Computed properties of SrCoOSe (Cmcm)

This crystal was modelled from BaCoOSe (Cmcm; itself made from BaCoSO by substitution) by replacing Ba by Sr.

PBEsol: plane-wave DFT (VASP), gave the structure
SevenNet-l3i5: machine-learned potential, relaxed for itself

Computing times, on virtual CPUs of a shared server
Method | k-points | One run
PBEsol (VASP) | 10×10×6 | 4.2 min on 16 CPUs
SevenNet-l3i5 | n/a | under 1 s on 1 CPU
One run is the wall time to compute the 8-atom cell from scratch, at fixed geometry with those k-points, plus any analysis of its bands, orbitals and charges, which differs between methods.

A machine-learned potential finds that this structure, once disturbed, distorts and gains at least 70 meV per atom. The density of states is a broadened average over interpolated bands, and can be 20% or more from the value at the Fermi level itself. The spins were started parallel, and another order may lie lower.

Property | PBEsol | SevenNet-l3i5
Formation energy (eV/atom) | −1.395 | n/a
Spin moment per atom (μB) | 0.65 | n/a
Volume per atom (Å³) | 17.51 | 19.04
Bulk modulus (GPa) | n/a | 44
Density of states at E_F (states/eV per atom) | 0.65 | n/a

It has no band gap in PBEsol, and the states at the Fermi level are mainly Co d.

At 0 K, SevenNet-l3i5 finds it unstable, with imaginary vibration at the zone centre (down to 57i cm⁻¹).

The crystal is orthorhombic (Cmcm). Its primitive cell in extended XYZ format, in Å:
8
Lattice="1.9161 -6.3148 0 1.9161 6.3148 0 0 0 5.787" pbc="T T T"
O 0 0 2.894
O 0 0 0
Co 1.916 -5.106 1.447
Co 1.916 5.106 4.34
Se 1.916 2.533 1.447
Se 1.916 -2.533 4.34
Sr 1.916 -1.288 1.447
Sr 1.916 1.288 4.34